Relaxed structures from a DFT study of P on O's site in SiO2 (P3221)

They can include metastable forms and reference structures, such as a clean host or a free molecule. Learned potentials proposed many of the starting structures, and made any amorphous part.

A periodic cell (O47PSi24, charge +4, atomic moments summing to 0.6 μB), relaxed in r2SCAN:
72
Lattice="-4.9196 -8.521 0 -9.8392 0 0 0 0 -10.8317" pbc="T T T"
Si -1.168 -2.023 -10.75
O -7.207 -6.352 -10.356
O -4.615 -1.676 -10.229
O -12.225 -5.941 -10.055
O -4.737 -7.113 -10.008
Si -6.248 -7.581 -9.947
O -9.656 -1.772 -9.91
O -9.698 -6.769 -9.791
O -2.249 -2.654 -9.754
O -7.053 -2.416 -9.788
Si -11.118 -6.547 -9.077
Si -3.7 -2.36 -9.114
Si -8.392 -2.105 -9.013
O -6.629 -8.227 -8.549
O -4.358 -3.751 -8.505
O -11.552 -7.902 -8.349
O -8.708 -3.744 -8.334
O -10.872 -5.392 -7.915
P -7.515 -4.861 -7.846
O -3.525 -1.435 -7.794
O -8.304 -1.243 -7.686
Si -2.571 -0.24 -7.282
Si -9.985 -4.313 -7.237
Si -12.407 -8.47 -7.104
Si -4.988 -3.917 -7.064
O -8.4 -7.558 -6.673
O -13.46 -7.378 -6.579
O -8.579 -5.05 -6.509
O -10.653 -3.164 -6.457
O -5.871 -2.765 -6.484
O -4.412 -4.973 -6.084
O -1.58 -0.702 -6.112
O -6.494 -0.358 -5.895
Si -8.406 -6.51 -5.467
Si -3.682 -6.286 -5.402
Si -10.849 -1.974 -5.321
Si -5.935 -1.7 -5.207
O -12.063 -5.856 -4.882
O -6.999 -6.237 -4.806
O -9.409 -1.649 -4.723
O -4.449 -1.573 -4.598
O -9.621 -6.493 -4.492
O -4.562 -6.785 -4.161
O -2.048 -2.553 -4.241
O -6.939 -2.344 -4.144
Si -11.047 -6.345 -3.715
Si -6.018 -6.554 -3.534
Si -3.475 -2.32 -3.519
Si -8.419 -2.138 -3.534
O -11.417 -7.789 -3.098
O -4.103 -3.704 -2.997
O -8.935 -3.558 -2.975
O -6.504 -7.925 -2.816
O -10.925 -5.226 -2.558
O -6.085 -5.344 -2.478
O -8.406 -1.014 -2.384
O -3.268 -1.36 -2.216
Si -12.352 -8.347 -1.895
Si -9.949 -4.141 -1.877
Si -7.544 -8.508 -1.758
Si -5.132 -4.2 -1.839
O -13.247 -7.114 -1.385
O -8.66 -7.448 -1.319
O -6.004 -2.945 -1.307
O -10.79 -2.89 -1.229
O -9.118 -4.857 -0.67
O -6.542 -0.415 -0.664
O -4.343 -4.811 -0.556
O -1.671 -0.376 -0.3
Si -8.724 -6.324 -0.156
Si -3.709 -6.216 -0.094
Si -6.044 -1.849 -0.133

A periodic cell (O107PSi54, charge +4, atomic moments summing to 0.6 μB), relaxed in r2SCAN:
162
Lattice="7.3794 -4.2605 -10.8317 0 8.521 -10.8317 7.3794 4.2605 10.8317" pbc="T T T"
O 8.786 5.445 -17.358
O 5.741 3.578 -16.9
Si 3.861 6.292 -16.318
Si 6.249 2.209 -16.187
O 7.707 2.444 -15.555
O 7.703 6.02 -15.02
Si 8.691 1.961 -14.364
Si 6.23 6.25 -14.418
Si 11.207 6.165 -14.37
O 10.601 4.803 -13.788
O 5.654 4.896 -13.776
O 8.168 0.57 -13.721
O 6.21 7.439 -13.341
O 8.705 3.084 -13.197
O 11.402 7.193 -13.108
Si 7.167 -0.009 -12.595
Si 4.693 4.287 -12.62
Si 9.633 4.261 -12.607
O 6.247 1.165 -11.971
O 3.756 5.444 -12.005
O 8.698 5.45 -12.044
O 8.054 7.936 -11.485
O 3.175 7.952 -11.482
O 7.991 -0.677 -11.369
O 5.595 3.662 -11.421
O 10.568 3.718 -11.402
O 13.05 8.131 -11.176
Si 8.581 6.542 -10.858
Si 6.186 2.292 -10.835
Si 11.134 2.321 -10.836
Si 13.559 6.478 -10.755
Si 3.683 6.565 -10.833
O 5.139 6.792 -10.192
O 10.029 6.784 -10.17
O 7.621 2.526 -10.138
O 7.608 -2.952 -10.008
O 12.443 5.921 -9.769
O 10.131 1.77 -9.682
O 7.586 5.996 -9.71
O 2.665 6.054 -9.683
O 5.173 1.754 -9.639
Si 8.692 2.019 -9.062
Si 10.997 6.135 -9.058
Si 6.142 6.257 -9.05
Si 3.772 2.193 -9.012
Si 1.26 6.264 -8.937
O 10.458 4.742 -8.462
O 13.079 8.774 -8.544
O 8.182 0.563 -8.411
O 5.587 4.864 -8.429
O 3.21 9.072 -8.352
O 8.126 9.079 -8.38
P 4.582 -0.48 -7.815
O 11.167 7.16 -7.813
O 6.236 7.326 -7.846
O 8.72 2.955 -7.731
O 3.856 3.084 -7.701
O 1.342 7.344 -7.742
Si 12.178 8.282 -7.283
Si 9.645 4.191 -7.173
Si 4.744 4.356 -7.156
Si 7.178 8.461 -7.21
Si 2.3 8.502 -7.148
Si 7.736 0.488 -6.91
O 11.316 9.553 -6.727
O 6.264 9.644 -6.61
O 3.501 -0.763 -6.461
O 11.08 1.081 -6.54
O 8.715 5.334 -6.533
O 13.654 5.342 -6.51
O 3.764 5.46 -6.544
O 6.532 1.381 -6.45
O 0.809 3.603 -6.066
O 8.142 7.865 -6.063
O 8.226 -0.62 -5.954
O 10.65 3.618 -6.049
O 5.747 3.833 -6
O 3.212 7.941 -5.945
Si 11.131 2.227 -5.389
Si 8.674 6.493 -5.395
Si 8.764 -2.045 -5.302
Si 1.32 2.308 -5.296
Si 6.31 2.536 -5.266
Si 3.745 6.549 -5.334
O 5.273 -1.848 -4.866
O 12.613 2.375 -4.779
O 10.154 6.743 -4.796
O 5.232 6.768 -4.758
O 2.802 2.527 -4.736
O 10.185 -1.721 -4.63
O 7.765 2.74 -4.637
O 10.085 10.338 -4.447
O 10.137 1.782 -4.189
O 5.284 1.891 -4.229
O 2.784 6.007 -4.155
O 7.698 6.048 -4.187
O 12.609 6.038 -4.184
O 5.253 10.201 -4.236
Si 8.655 10.543 -3.679
Si 3.818 2.048 -3.567
Si 13.595 1.995 -3.564
Si 6.227 6.301 -3.576
Si 11.128 6.269 -3.596
Si 8.713 2.07 -3.492
O 3.39 0.576 -3.058
O 8.09 0.675 -2.984
O 8.206 9.165 -2.984
O 5.714 4.912 -2.927
O 10.608 4.888 -2.936
O 13.123 0.614 -2.834
O 8.809 11.68 -2.556
O 3.827 3.138 -2.388
O 13.58 3.145 -2.436
O 11.147 7.405 -2.441
O 6.271 7.461 -2.438
O 8.805 3.1 -2.26
Si 2.381 0.031 -1.915
Si 12.082 0.017 -1.785
Si 7.137 0.053 -1.826
Si 4.745 4.323 -1.776
Si 7.231 8.593 -1.824
Si 9.715 4.317 -1.73
O 1.483 1.277 -1.425
O 10.986 1.072 -1.267
O 6.19 1.205 -1.216
O 3.803 5.493 -1.192
O 6.356 9.855 -1.24
O 8.795 5.468 -1.088
O 5.638 3.714 -0.574
O 10.687 3.684 -0.571
O 8.081 7.968 -0.589
Si 1.266 2.177 -0.106
Si 11.013 2.19 -0.088
Si 6.106 2.282 -0.012
Si 8.592 6.58 0.05
O 12.546 2.113 0.469
O 7.581 2.467 0.636
O 2.601 2.442 0.727
O 5.204 6.801 0.662
O 10.032 6.834 0.784
O 7.551 11.083 0.808
Si 13.471 0.86 0.874
O 5.112 1.748 1.137
O 10.06 1.764 1.141
O 7.634 6.005 1.217
Si 3.675 1.95 1.831
Si 8.573 1.915 1.752
Si 6.153 6.244 1.842
O 5.604 4.865 2.468
O 10.708 4.861 2.535
O 8.111 9.11 2.46
O 8.662 3.094 2.918
O 3.739 3.076 2.994
O 6.255 7.332 3.031
Si 4.673 4.224 3.626
Si 9.48 4.218 3.616
Si 7.199 8.482 3.642
O 8.79 5.338 4.423
O 5.619 3.613 4.789
Si 6.18 2.228 5.39
O 7.657 2.518 5.99
O 7.698 6.041 6.671

A periodic cell (O47PSi24, charge +4, atomic moments summing to 0.6 μB), relaxed in r2SCAN:
72
Lattice="-4.9196 -8.521 0 -9.8392 0 0 0 0 -10.8317" pbc="T T T"
Si -1.179 -2.01 -10.698
O -7.209 -6.319 -10.384
O -4.626 -1.653 -10.183
O -4.756 -7.087 -9.974
O -12.227 -5.937 -10.02
Si -6.27 -7.547 -9.916
O -7.086 -2.393 -9.857
O -9.691 -1.738 -9.825
O -9.676 -6.694 -9.712
O -2.267 -2.678 -9.737
Si -3.712 -2.364 -9.083
Si -11.12 -6.516 -9.028
Si -8.38 -2.094 -9.012
O -6.681 -8.121 -8.495
O -4.385 -3.75 -8.491
O -8.693 -3.752 -8.35
O -11.534 -7.883 -8.314
O -10.903 -5.356 -7.863
P -7.501 -4.857 -7.876
O -3.503 -1.438 -7.774
O -8.221 -1.286 -7.66
Si -9.963 -4.301 -7.214
Si -2.584 -0.231 -7.242
Si -12.362 -8.492 -7.071
Si -5.098 -3.976 -7.096
O -8.454 -7.61 -6.582
O -13.458 -7.453 -6.542
O -8.537 -5.069 -6.55
O -10.57 -3.15 -6.394
O -5.837 -2.765 -6.443
O -4.626 -5.129 -6.169
O -1.549 -0.694 -6.111
O -6.437 -0.356 -5.869
Si -8.474 -6.5 -5.442
Si -3.798 -6.333 -5.41
Si -10.808 -1.94 -5.288
Si -5.896 -1.702 -5.176
O -12.24 -5.768 -4.854
O -7.121 -6.244 -4.686
O -9.375 -1.586 -4.691
O -9.777 -6.322 -4.609
O -4.42 -1.563 -4.548
O -4.665 -6.857 -4.171
O -2.006 -2.51 -4.2
O -6.916 -2.335 -4.121
Si -11.157 -6.235 -3.743
Si -6.074 -6.561 -3.475
Si -3.442 -2.32 -3.483
Si -8.392 -2.108 -3.511
O -11.45 -7.693 -3.11
O -4.064 -3.719 -2.99
O -8.935 -3.523 -2.964
O -6.54 -7.913 -2.718
O -10.99 -5.125 -2.582
O -6.066 -5.328 -2.45
O -8.361 -0.995 -2.353
O -3.266 -1.385 -2.154
Si -12.331 -8.3 -1.889
Si -9.967 -4.101 -1.879
Si -5.101 -4.188 -1.826
Si -2.662 0 -1.683
O -13.256 -7.104 -1.346
O -5.952 -2.906 -1.322
O -8.724 -7.486 -1.248
O -10.76 -2.841 -1.19
O -9.155 -4.87 -0.697
O -6.48 -0.365 -0.685
O -4.33 -4.79 -0.526
O -1.698 -0.367 -0.23
Si -8.748 -6.311 -0.136
Si -3.714 -6.201 -0.058
Si -6.023 -1.813 -0.149

A periodic cell (O107PSi54, charge +4, atomic moments summing to 0.6 μB), relaxed in r2SCAN:
162
Lattice="7.3794 -4.2605 -10.8317 0 8.521 -10.8317 7.3794 4.2605 10.8317" pbc="T T T"
O 8.821 5.433 -17.383
O 5.763 3.549 -16.914
Si 3.877 6.269 -16.327
Si 6.267 2.179 -16.201
O 7.733 2.402 -15.585
O 7.711 5.975 -15.051
Si 8.714 1.937 -14.385
Si 6.244 6.221 -14.436
Si 11.22 6.159 -14.388
O 10.627 4.784 -13.821
O 5.653 4.872 -13.799
O 8.195 0.552 -13.727
O 6.244 7.402 -13.352
O 8.72 3.074 -13.231
O 11.411 7.175 -13.114
Si 7.194 -0.028 -12.602
Si 9.654 4.246 -12.642
Si 4.708 4.264 -12.629
O 8.728 5.441 -12.079
O 6.269 1.142 -11.979
O 3.768 5.415 -12.009
O 3.184 7.922 -11.49
O 8.072 7.916 -11.488
O 8.02 -0.696 -11.376
O 5.623 3.645 -11.436
O 10.584 3.698 -11.437
O 13.072 8.108 -11.183
Si 11.154 2.311 -10.856
Si 8.601 6.516 -10.878
Si 6.202 2.272 -10.846
Si 3.699 6.538 -10.841
Si 13.577 6.454 -10.762
O 5.157 6.772 -10.204
O 10.043 6.757 -10.179
O 7.635 2.501 -10.145
O 7.635 -2.976 -10.022
O 12.46 5.901 -9.775
O 5.182 1.735 -9.656
O 10.154 1.77 -9.695
O 2.684 6.029 -9.685
O 7.6 5.952 -9.743
Si 8.713 2.001 -9.073
Si 11.014 6.114 -9.066
Si 6.163 6.226 -9.071
Si 3.784 2.171 -9.02
Si 1.28 6.24 -8.94
O 13.106 8.753 -8.555
O 10.478 4.723 -8.467
O 8.217 0.542 -8.423
O 5.601 4.836 -8.45
O 3.243 9.04 -8.371
O 8.15 9.065 -8.387
O 6.277 7.292 -7.865
P 4.591 -0.509 -7.824
O 11.182 7.147 -7.826
O 1.361 7.33 -7.755
O 8.737 2.935 -7.741
O 3.876 3.058 -7.706
Si 12.201 8.26 -7.296
Si 9.667 4.167 -7.178
Si 4.767 4.332 -7.17
Si 7.205 8.433 -7.223
Si 2.328 8.482 -7.166
Si 7.754 0.469 -6.926
O 11.345 9.534 -6.739
O 3.789 5.438 -6.559
O 6.279 9.602 -6.614
O 3.501 -0.792 -6.474
O 11.098 1.042 -6.529
O 6.541 1.363 -6.481
O 8.74 5.308 -6.533
O 13.651 5.307 -6.52
O 0.814 3.584 -6.058
O 10.673 3.586 -6.06
O 8.175 7.84 -6.077
O 8.223 -0.645 -5.965
O 5.775 3.816 -6.015
O 3.235 7.918 -5.96
Si 11.152 2.199 -5.39
Si 8.702 6.472 -5.401
Si 8.775 -2.066 -5.32
Si 1.334 2.286 -5.298
Si 6.331 2.51 -5.289
Si 3.771 6.528 -5.35
O 5.285 -1.855 -4.876
O 12.635 2.356 -4.785
O 5.26 6.75 -4.778
O 10.182 6.723 -4.803
O 2.816 2.503 -4.739
O 7.787 2.702 -4.658
O 10.186 -1.724 -4.635
O 10.105 10.304 -4.456
O 5.301 1.868 -4.253
O 5.265 10.218 -4.259
O 10.163 1.761 -4.184
O 2.811 5.985 -4.168
O 7.723 6.035 -4.192
O 12.637 6.024 -4.183
Si 8.675 10.522 -3.693
Si 3.841 2.025 -3.578
Si 13.614 1.973 -3.568
Si 11.152 6.245 -3.601
Si 6.248 6.283 -3.591
Si 8.731 2.046 -3.501
O 3.419 0.553 -3.064
O 8.11 0.652 -2.988
O 10.632 4.858 -2.954
O 8.217 9.15 -2.993
O 5.732 4.894 -2.944
O 13.128 0.597 -2.838
O 8.826 11.667 -2.58
O 6.285 7.442 -2.45
O 3.854 3.116 -2.4
O 13.608 3.123 -2.44
O 11.163 7.372 -2.437
O 8.817 3.08 -2.273
Si 2.402 0.009 -1.927
Si 7.156 0.025 -1.834
Si 12.094 -0.005 -1.785
Si 4.772 4.301 -1.789
Si 7.245 8.573 -1.834
Si 9.738 4.291 -1.746
O 1.508 1.259 -1.441
O 10.997 1.043 -1.254
O 6.197 1.169 -1.227
O 3.831 5.465 -1.193
O 6.37 9.834 -1.249
O 8.825 5.448 -1.103
O 5.676 3.689 -0.598
O 10.707 3.659 -0.585
O 8.095 7.943 -0.601
Si 1.293 2.155 -0.119
Si 11.037 2.171 -0.087
Si 6.135 2.256 -0.029
Si 8.607 6.556 0.039
O 12.572 2.094 0.461
O 7.616 2.431 0.602
O 5.223 6.814 0.639
O 2.63 2.414 0.712
O 10.038 6.815 0.787
O 7.572 11.054 0.798
Si 13.498 0.84 0.864
O 5.146 1.741 1.133
O 10.093 1.766 1.157
O 7.64 5.971 1.193
Si 8.592 1.9 1.74
Si 3.702 1.924 1.819
Si 6.161 6.231 1.816
O 5.577 4.859 2.424
O 10.722 4.837 2.526
O 8.13 9.091 2.466
O 8.653 3.089 2.899
O 3.752 3.043 2.99
O 6.28 7.299 3.02
Si 4.688 4.201 3.604
Si 9.486 4.201 3.603
Si 7.212 8.455 3.638
O 8.804 5.323 4.413
O 5.675 3.595 4.733
Si 6.207 2.212 5.36
O 7.684 2.491 5.967
O 7.716 6.007 6.667

A periodic cell (O47PSi24, charge +5), relaxed in HSE06:
72
Lattice="-4.9196 -8.521 0 -9.8392 0 0 0 0 -10.8317" pbc="T T T"
Si -1.296 -2.092 -10.74
O -7.216 -6.423 -10.417
O -4.705 -7.249 -10.252
O -4.607 -1.827 -10.166
Si -6.225 -7.62 -10.062
O -9.66 -1.905 -10.121
O -12.236 -5.944 -9.909
O -9.707 -6.885 -9.803
O -7.056 -2.381 -9.704
O -2.237 -2.563 -9.536
Si -8.468 -2.041 -9.101
Si -11.052 -6.531 -9.018
Si -3.684 -2.195 -8.925
O -6.441 -8.23 -8.612
O -11.501 -7.842 -8.227
O -8.617 -3.553 -8.14
O -10.677 -5.369 -7.906
O -4.205 -3.414 -7.945
O -8.537 -1.024 -7.891
O -3.615 -1.014 -7.835
P -7.317 -4.415 -7.453
Si -2.464 -0.016 -7.34
Si -12.538 -8.421 -7.175
Si -9.918 -4.232 -7.191
O -8.129 -7.224 -6.762
O -13.505 -7.351 -6.503
O -6.424 -3.32 -6.52
O -10.726 -3.094 -6.52
Si -4.648 -3.587 -6.447
O -8.537 -4.81 -6.297
O -1.611 -0.62 -6.113
O -6.694 -0.657 -6.045
O -4.295 -4.93 -5.782
Si -8.275 -6.364 -5.432
Si -10.913 -1.929 -5.382
Si -13.47 -6.332 -5.263
Si -6.348 -1.975 -5.301
O -4.693 -2.367 -5.195
O -11.962 -6.021 -4.836
O -6.903 -6.076 -4.708
O -9.523 -1.679 -4.65
O -9.499 -6.618 -4.495
O -2.201 -2.588 -4.416
O -4.516 -6.868 -4.044
O -7.1 -2.433 -4.021
Si -10.918 -6.491 -3.699
Si -3.549 -2.477 -3.605
Si -5.983 -6.596 -3.461
Si -8.591 -2.104 -3.395
O -11.271 -7.962 -3.127
O -4.173 -3.766 -2.961
O -6.573 -7.987 -2.873
O -9.086 -3.484 -2.79
O -10.865 -5.364 -2.557
O -3.539 -1.251 -2.572
O -6.035 -5.474 -2.32
O -8.445 -0.917 -2.346
Si -12.237 -8.373 -1.881
Si -2.745 -0.029 -1.859
Si -10.068 -4.224 -1.766
Si -5.131 -4.284 -1.723
O -8.728 -7.473 -1.361
O -12.941 -7.02 -1.402
O -11.094 -3.083 -1.158
O -6.027 -3.05 -1.22
O -6.482 -0.511 -0.662
O -9.192 -4.903 -0.586
O -4.242 -4.826 -0.498
O -1.805 -0.483 -0.395
Si -8.746 -6.384 -0.151
Si -13.442 -6.246 -0.095
Si -6.032 -1.929 -0.07

A periodic cell (O47PSi24, charge +4, net moment 1 μB), relaxed in HSE06:
72
Lattice="-4.9196 -8.521 0 -9.8392 0 0 0 0 -10.8317" pbc="T T T"
Si -1.172 -2.019 -10.751
O -7.216 -6.368 -10.367
O -4.634 -1.681 -10.224
O -4.746 -7.113 -10.01
O -12.24 -5.943 -10.041
Si -6.253 -7.583 -9.949
O -9.674 -1.767 -9.893
O -9.711 -6.762 -9.805
O -2.263 -2.65 -9.774
O -7.078 -2.414 -9.808
Si -11.119 -6.535 -9.077
Si -3.703 -2.35 -9.121
Si -8.398 -2.091 -9.016
O -6.624 -8.212 -8.543
O -4.349 -3.741 -8.503
O -11.537 -7.885 -8.338
O -8.709 -3.725 -8.318
O -10.871 -5.373 -7.925
P -7.523 -4.84 -7.835
O -3.524 -1.425 -7.808
O -8.286 -1.233 -7.693
Si -2.564 -0.243 -7.286
Si -9.978 -4.312 -7.233
Si -12.387 -8.468 -7.103
Si -4.955 -3.911 -7.058
O -8.391 -7.572 -6.664
O -13.447 -7.393 -6.569
O -8.581 -5.06 -6.513
O -5.845 -2.777 -6.466
O -10.653 -3.181 -6.44
O -4.412 -5.001 -6.107
O -1.574 -0.721 -6.128
O -6.477 -0.368 -5.901
Si -8.41 -6.521 -5.468
Si -3.687 -6.3 -5.399
Si -10.857 -1.984 -5.319
Si -5.934 -1.705 -5.202
O -12.085 -5.855 -4.861
O -7.016 -6.237 -4.795
O -9.425 -1.652 -4.715
O -4.462 -1.564 -4.573
O -9.637 -6.484 -4.513
O -4.579 -6.792 -4.169
O -2.066 -2.552 -4.25
O -6.955 -2.347 -4.162
Si -11.049 -6.333 -3.713
Si -6.026 -6.547 -3.533
Si -3.479 -2.313 -3.512
Si -8.424 -2.132 -3.538
O -11.407 -7.775 -3.093
O -4.098 -3.696 -2.988
O -8.926 -3.547 -2.965
O -6.504 -7.911 -2.802
O -10.916 -5.211 -2.566
O -6.078 -5.335 -2.49
O -8.396 -1.003 -2.399
O -3.252 -1.361 -2.212
Si -12.34 -8.348 -1.899
Si -9.937 -4.14 -1.875
Si -7.54 -8.508 -1.754
Si -5.123 -4.205 -1.839
O -13.235 -7.124 -1.377
O -8.667 -7.462 -1.321
O -6.001 -2.961 -1.3
O -10.774 -2.893 -1.217
O -9.106 -4.868 -0.684
O -6.533 -0.428 -0.679
O -4.343 -4.828 -0.561
O -1.673 -0.374 -0.298
Si -8.728 -6.333 -0.165
Si -3.711 -6.227 -0.092
Si -6.052 -1.859 -0.139

A periodic cell (O47PSi24, charge +3), relaxed in HSE06:
72
Lattice="-4.9196 -8.521 0 -9.8392 0 0 0 0 -10.8317" pbc="T T T"
Si -11.039 -2.101 -10.616
O -7.189 -6.462 -10.503
O -4.641 -1.691 -10.198
Si -6.256 -7.621 -9.921
O -4.747 -7.133 -9.948
O -12.237 -5.937 -9.947
O -7.131 -2.319 -9.876
O -9.712 -6.807 -9.847
O -2.338 -2.743 -9.708
O -9.743 -1.825 -9.707
Si -3.783 -2.411 -9.05
Si -11.058 -6.513 -9.032
Si -8.375 -2.109 -8.941
O -6.67 -8.167 -8.497
O -4.514 -3.742 -8.462
O -11.469 -7.849 -8.265
O -8.566 -3.709 -8.267
O -10.703 -5.354 -7.921
P -7.382 -4.995 -7.895
O -3.558 -1.416 -7.802
O -8.212 -1.208 -7.652
Si -2.605 -0.253 -7.258
Si -9.788 -4.315 -7.202
Si -5.375 -4.026 -7.127
Si -12.346 -8.433 -7.049
O -8.431 -7.618 -6.577
O -13.442 -7.372 -6.566
O -8.439 -5.07 -6.452
O -10.522 -3.214 -6.404
O -5.826 -2.7 -6.409
O -4.697 -5.083 -6.158
O -1.576 -0.772 -6.152
O -6.462 -0.306 -5.818
Si -8.476 -6.504 -5.439
Si -3.832 -6.255 -5.435
Si -10.848 -2.017 -5.326
Si -5.924 -1.676 -5.162
O -12.27 -5.723 -4.848
O -9.465 -1.602 -4.657
O -7.166 -6.364 -4.589
O -9.808 -6.345 -4.638
O -4.479 -1.526 -4.46
O -2.086 -2.597 -4.287
O -4.658 -6.844 -4.19
O -6.973 -2.3 -4.125
Si -11.177 -6.225 -3.771
Si -3.47 -2.355 -3.497
Si -8.44 -2.089 -3.507
Si -6.05 -6.613 -3.445
O -11.487 -7.675 -3.135
O -4.097 -3.739 -2.975
O -8.947 -3.504 -2.938
O -6.415 -7.974 -2.648
O -10.98 -5.133 -2.598
O -6.059 -5.374 -2.429
O -8.397 -0.967 -2.36
O -3.156 -1.473 -2.164
Si -12.323 -8.308 -1.903
Si -9.944 -4.147 -1.866
Si -5.107 -4.233 -1.802
Si -2.585 -0.082 -1.68
O -8.698 -7.591 -1.341
O -13.206 -7.121 -1.291
O -5.981 -2.979 -1.284
O -10.73 -2.942 -1.09
O -9.091 -4.971 -0.767
O -6.43 -0.407 -0.765
O -4.326 -4.839 -0.513
Si -8.727 -6.424 -0.217
Si -6.035 -1.838 -0.156
O -1.676 -0.46 -0.201
Si -3.701 -6.232 -0.008

A periodic cell (O47PSi24, charge +2, net moment 1 μB), relaxed in HSE06:
72
Lattice="-4.9196 -8.521 0 -9.8392 0 0 0 0 -10.8317" pbc="T T T"
Si -1.239 -1.998 -10.683
O -7.208 -6.433 -10.505
O -4.719 -1.802 -10.134
Si -6.285 -7.617 -9.958
O -4.78 -7.112 -9.989
O -12.253 -5.927 -9.893
O -9.749 -1.515 -9.938
O -9.732 -6.777 -9.82
O -7.257 -2.341 -9.829
O -2.319 -2.65 -9.707
Si -11.081 -6.539 -8.977
Si -3.78 -2.448 -9.013
Si -8.58 -2.099 -8.977
O -6.698 -8.245 -8.565
O -9.153 -3.532 -8.478
O -4.382 -3.819 -8.388
O -11.523 -7.933 -8.331
P -7.078 -5.247 -7.853
O -10.749 -5.506 -7.765
O -3.61 -1.414 -7.786
O -8.363 -1.186 -7.679
Si -9.809 -4.33 -7.266
Si -2.582 -0.301 -7.273
Si -12.414 -8.471 -7.097
Si -5.272 -4.135 -7.061
O -13.416 -7.329 -6.569
O -8.382 -5.057 -6.575
O -8.338 -7.651 -6.535
O -5.868 -2.792 -6.449
O -1.522 -0.923 -6.253
O -10.526 -3.448 -6.178
O -4.413 -4.933 -5.978
O -6.522 -0.379 -5.879
Si -8.367 -6.425 -5.509
Si -3.705 -6.253 -5.379
Si -10.836 -2.112 -5.312
Si -5.955 -1.741 -5.234
O -12.115 -5.839 -4.792
O -7.012 -6.224 -4.722
O -9.47 -1.606 -4.652
O -9.625 -6.369 -4.567
O -4.504 -1.561 -4.548
O -4.577 -6.852 -4.156
O -2.09 -2.529 -4.208
O -6.974 -2.332 -4.143
Si -11.01 -6.283 -3.723
Si -6.009 -6.575 -3.503
Si -3.517 -2.306 -3.505
Si -8.428 -2.073 -3.515
O -11.329 -7.721 -3.061
O -4.118 -3.681 -2.933
O -8.933 -3.463 -2.884
O -6.523 -7.922 -2.76
O -10.897 -5.164 -2.564
O -6.027 -5.382 -2.433
O -8.356 -0.923 -2.398
O -3.308 -1.35 -2.202
Si -12.253 -8.32 -1.873
Si -5.116 -4.224 -1.776
Si -9.947 -4.1 -1.828
Si -7.606 -8.494 -1.742
O -8.755 -7.446 -1.365
O -13.12 -7.11 -1.273
O -6.051 -3.036 -1.222
O -10.818 -2.903 -1.133
O -9.11 -4.864 -0.675
O -6.434 -0.466 -0.708
O -4.295 -4.837 -0.518
O -1.778 -0.385 -0.295
Si -8.753 -6.338 -0.173
Si -6.128 -1.91 -0.07
Si -3.682 -6.23 0

A periodic cell (O47PSi24, charge +1), relaxed in HSE06:
72
Lattice="-4.9196 -8.521 0 -9.8392 0 0 0 0 -10.8317" pbc="T T T"
Si -3.72 -6.172 -10.764
Si -10.848 -2.155 -10.685
O -7.153 -6.177 -10.498
O -4.54 -1.673 -10.327
O -12.072 -5.996 -10.179
O -9.597 -6.855 -9.838
O -6.906 -2.596 -9.796
O -9.5 -2.102 -9.785
O -2.176 -2.629 -9.695
O -4.747 -6.387 -9.525
Si -6.313 -6.408 -9.162
Si -10.969 -6.454 -9.111
Si -3.612 -2.214 -9.127
Si -8.203 -2.352 -8.915
O -4.257 -3.534 -8.461
O -6.646 -7.773 -8.377
O -11.452 -7.714 -8.251
O -10.682 -5.181 -8.15
O -8.363 -3.859 -8.063
O -3.507 -1.096 -7.98
O -8.039 -1.268 -7.766
P -7.013 -4.998 -7.551
Si -7.568 -8.481 -7.252
Si -9.83 -4.286 -7.166
Si -5.129 -3.92 -7.176
Si -12.332 -8.44 -7.123
O -10.561 -2.921 -6.808
O -13.531 -7.492 -6.635
O -8.601 -7.484 -6.514
O -5.553 -2.631 -6.356
O -4.346 -5.008 -6.306
O -1.655 -0.57 -6.145
O -9.319 -5.019 -5.858
O -6.501 -0.298 -5.846
Si -3.789 -6.309 -5.54
Si -10.945 -1.951 -5.547
Si -8.728 -6.431 -5.293
Si -5.952 -1.644 -5.154
O -12.167 -6.016 -4.938
O -2.266 -2.643 -4.664
O -9.615 -1.66 -4.704
O -7.316 -6.214 -4.581
O -4.768 -6.741 -4.354
O -4.607 -1.399 -4.309
O -9.793 -6.902 -4.192
O -7.104 -2.302 -4.243
Si -11.25 -6.446 -3.678
Si -3.477 -2.343 -3.633
Si -8.572 -2.176 -3.585
Si -6.144 -6.58 -3.549
O -4.133 -3.745 -3.179
O -9.035 -3.621 -3.059
O -11.866 -7.695 -2.881
O -6.415 -7.978 -2.809
O -11.139 -5.171 -2.698
O -6.037 -5.391 -2.47
O -2.936 -1.591 -2.327
O -8.57 -1.145 -2.343
Si -9.989 -4.319 -1.968
Si -5.037 -4.255 -1.936
Si -12.625 -8.471 -1.7
Si -2.325 -0.254 -1.691
O -5.892 -3.018 -1.347
O -8.46 -7.856 -1.165
O -9.097 -5.29 -1.067
O -10.667 -3.217 -1.03
O -13.594 -7.466 -0.897
O -4.108 -4.848 -0.756
O -6.637 -0.581 -0.656
O -1.361 -0.703 -0.463
Si -8.612 -6.556 -0.244
Si -5.979 -1.955 -0.146
